Relaxed structures: Pt3Si

Films of Pt3Si with (001) faces were cut to different thicknesses. Each has the bulk's composition, and bare surfaces. The in-plane lattice was held at the bulk's, and all atoms relaxed.

The (001) surface of Pt3Si (Pnma), 5.5 Å film, relaxed in r2SCAN:
16
Lattice="5.6523 0 0 0 7.5709 0 0 0 17.8019" pbc="T T F"
Pt 4.528 4.245 6.854
Pt 4.528 7.112 6.854
Si 5.436 1.893 7.061
Pt 3.17 1.893 7.269
Pt 2.42 5.678 7.473
Si 0.194 5.678 8.083
Pt 1.167 0.441 8.273
Pt 1.167 3.344 8.273
Pt 3.993 0.441 9.529
Pt 3.993 3.344 9.529
Si 3.02 5.678 9.719
Pt 5.246 5.678 10.328
Pt 0.344 1.893 10.533
Si 2.609 1.893 10.741
Pt 1.702 4.245 10.948
Pt 1.702 7.112 10.948

The (001) surface of Pt3Si (Pnma), 5.5 Å film, relaxed in PBEsol:
16
Lattice="5.5113 0 0 0 7.6821 0 0 0 17.8019" pbc="T T F"
Pt 4.425 4.268 6.837
Pt 4.425 7.255 6.837
Si 5.332 1.921 7.113
Pt 3.048 1.921 7.291
Pt 2.377 5.762 7.477
Si 0.16 5.762 8.067
Pt 1.138 0.407 8.361
Pt 1.138 3.434 8.361
Pt 3.894 0.407 9.441
Pt 3.894 3.434 9.441
Si 2.916 5.762 9.735
Pt 5.133 5.762 10.325
Pt 0.293 1.921 10.511
Si 2.577 1.921 10.689
Pt 1.67 4.268 10.965
Pt 1.67 7.255 10.965

The (001) surface of Pt3Si (Pnma), 8.3 Å film, relaxed in r2SCAN:
24
Lattice="5.6523 0 0 0 7.5709 0 0 0 20.5612" pbc="T T F"
Pt 4.362 4.186 6.692
Pt 4.362 7.17 6.692
Si 5.18 1.893 7.029
Pt 2.911 1.893 7.383
Si 0.231 5.678 7.57
Pt 2.461 5.678 7.932
Pt 0.84 0.434 8.371
Pt 0.84 3.352 8.371
Pt 3.836 0.048 9.373
Pt 3.836 3.737 9.373
Si 2.299 1.893 9.84
Pt 0.152 5.678 9.956
Pt 5.5 1.893 10.605
Si 3.353 5.678 10.721
Pt 1.816 3.833 11.188
Pt 1.816 7.523 11.188
Pt 4.812 4.219 12.19
Pt 4.812 7.137 12.19
Pt 3.191 1.893 12.629
Si 5.421 1.893 12.991
Pt 2.742 5.678 13.178
Si 0.472 5.678 13.532
Pt 1.29 0.401 13.869
Pt 1.29 3.385 13.869

The (001) surface of Pt3Si (Pnma), 8.3 Å film, relaxed in PBEsol:
24
Lattice="5.5113 0 0 0 7.6821 0 0 0 20.5612" pbc="T T F"
Pt 4.342 4.181 6.715
Pt 4.342 7.343 6.715
Si 5.189 1.921 7.125
Pt 2.891 1.921 7.427
Si 0.261 5.762 7.586
Pt 2.502 5.762 7.936
Pt 0.932 0.382 8.464
Pt 0.932 3.459 8.464
Pt 3.767 0.085 9.347
Pt 3.767 3.756 9.347
Si 2.345 1.921 10.002
Pt 0.107 5.762 9.975
Pt 5.404 1.921 10.586
Si 3.167 5.762 10.559
Pt 1.744 3.926 11.215
Pt 1.744 7.597 11.215
Pt 4.579 4.223 12.097
Pt 4.579 7.3 12.097
Pt 3.009 1.921 12.626
Si 5.25 1.921 12.976
Pt 2.621 5.762 13.134
Si 0.322 5.762 13.437
Pt 1.17 0.339 13.846
Pt 1.17 3.502 13.846

The (001) surface of Pt3Si (Pnma), 11.0 Å film, relaxed in r2SCAN:
32
Lattice="5.6523 0 0 0 7.5709 0 0 0 23.3205" pbc="T T F"
Pt 4.592 4.139 6.667
Pt 4.592 7.218 6.667
Si 5.328 1.893 7.148
Pt 3.007 1.893 7.256
Si 0.399 5.678 7.574
Pt 2.665 5.678 7.807
Pt 1.027 0.416 8.463
Pt 1.027 3.37 8.463
Pt 3.831 0.268 9.319
Pt 3.831 3.517 9.319
Pt 5.65 5.678 9.905
Si 2.336 1.893 10.246
Si 3.274 5.678 10.205
Pt 0.017 1.893 10.678
Pt 1.821 4.125 11.287
Pt 1.821 7.231 11.287
Pt 4.647 4.125 12.033
Pt 4.647 7.231 12.033
Pt 2.843 1.893 12.643
Si 5.162 1.893 13.075
Si 0.448 5.678 13.115
Pt 2.824 5.678 13.415
Pt 1.005 0.268 14.002
Pt 1.005 3.517 14.002
Pt 3.853 0.416 14.858
Pt 3.853 3.37 14.858
Pt 5.491 5.678 15.514
Si 3.225 5.678 15.746
Pt 0.181 1.893 16.065
Si 2.502 1.893 16.172
Pt 1.766 4.139 16.653
Pt 1.766 7.218 16.653

The (001) surface of Pt3Si (Pnma), 11.0 Å film, relaxed in PBEsol:
32
Lattice="5.5113 0 0 0 7.6821 0 0 0 23.3205" pbc="T T F"
Pt 4.475 4.14 6.692
Pt 4.475 7.383 6.692
Si 5.261 1.921 7.229
Pt 2.905 1.921 7.357
Si 0.32 5.762 7.629
Pt 2.606 5.762 7.761
Pt 1.023 0.338 8.518
Pt 1.023 3.503 8.518
Pt 3.772 0.23 9.317
Pt 3.772 3.611 9.317
Pt 5.461 5.762 9.992
Si 3.039 5.762 10.143
Si 2.41 1.921 10.305
Pt 0.053 1.921 10.612
Pt 1.748 4.117 11.293
Pt 1.748 7.406 11.293
Pt 4.503 4.117 12.028
Pt 4.503 7.406 12.028
Pt 2.808 1.921 12.709
Si 5.166 1.921 13.015
Si 0.283 5.762 13.178
Pt 2.705 5.762 13.328
Pt 1.016 0.23 14.004
Pt 1.016 3.611 14.004
Pt 3.779 0.338 14.803
Pt 3.779 3.503 14.803
Pt 5.362 5.762 15.56
Si 3.076 5.762 15.692
Pt 0.149 1.921 15.964
Si 2.506 1.921 16.091
Pt 1.719 4.14 16.628
Pt 1.719 7.383 16.628

The (001) surface of Pt3Si (Pnma), 13.8 Å film, relaxed in r2SCAN:
40
Lattice="5.6523 0 0 0 7.5709 0 0 0 26.0799" pbc="T T F"
Pt 4.577 4.141 6.657
Pt 4.577 7.216 6.657
Si 5.319 1.893 7.133
Pt 3.002 1.893 7.244
Si 0.395 5.678 7.547
Pt 2.654 5.678 7.81
Pt 1.017 0.417 8.453
Pt 1.017 3.369 8.453
Pt 3.814 0.261 9.315
Pt 3.814 3.525 9.315
Pt 0.006 5.678 9.88
Si 2.311 1.893 10.2
Si 3.287 5.678 10.217
Pt 0.001 1.893 10.661
Pt 1.813 4.158 11.315
Pt 1.813 7.198 11.315
Pt 4.641 4.146 12.03
Pt 4.641 7.21 12.03
Pt 2.837 1.893 12.569
Si 5.146 1.893 13.027
Si 0.506 5.678 13.053
Pt 2.816 5.678 13.511
Pt 1.012 0.36 14.05
Pt 1.012 3.425 14.05
Pt 3.839 0.373 14.765
Pt 3.839 3.412 14.765
Pt 5.651 5.678 15.419
Si 2.365 1.893 15.863
Si 3.341 5.678 15.88
Pt 5.646 1.893 16.2
Pt 1.838 4.046 16.765
Pt 1.838 7.31 16.765
Pt 4.635 4.202 17.627
Pt 4.635 7.154 17.627
Pt 2.998 1.893 18.269
Si 5.257 1.893 18.533
Pt 2.65 5.678 18.835
Si 0.333 5.678 18.947
Pt 1.075 0.355 19.423
Pt 1.075 3.43 19.423

The (001) surface of Pt3Si (Pnma), 13.8 Å film, relaxed in PBEsol:
40
Lattice="5.5113 0 0 0 7.6821 0 0 0 26.0799" pbc="T T F"
Pt 4.481 4.132 6.692
Pt 4.481 7.391 6.692
Si 5.264 1.921 7.256
Pt 2.903 1.921 7.364
Si 0.322 5.762 7.624
Pt 2.611 5.762 7.746
Pt 1.033 0.321 8.522
Pt 1.033 3.52 8.522
Pt 3.772 0.228 9.317
Pt 3.772 3.613 9.317
Pt 5.456 5.762 9.995
Si 3.031 5.762 10.127
Si 2.425 1.921 10.312
Pt 0.071 1.921 10.592
Pt 1.745 4.135 11.313
Pt 1.745 7.388 11.313
Pt 4.498 4.111 12.026
Pt 4.498 7.412 12.026
Pt 2.807 1.921 12.706
Si 5.179 1.921 12.978
Si 0.332 5.762 13.102
Pt 2.704 5.762 13.374
Pt 1.013 0.27 14.054
Pt 1.013 3.571 14.054
Pt 3.766 0.294 14.767
Pt 3.766 3.547 14.767
Pt 5.44 5.762 15.488
Si 3.086 5.762 15.768
Si 2.48 1.921 15.952
Pt 0.055 1.921 16.085
Pt 1.739 4.069 16.763
Pt 1.739 7.454 16.763
Pt 4.478 4.162 17.558
Pt 4.478 7.361 17.558
Pt 2.9 1.921 18.334
Si 5.189 1.921 18.456
Pt 2.609 5.762 18.716
Si 0.247 5.762 18.824
Pt 1.03 0.291 19.388
Pt 1.03 3.55 19.388
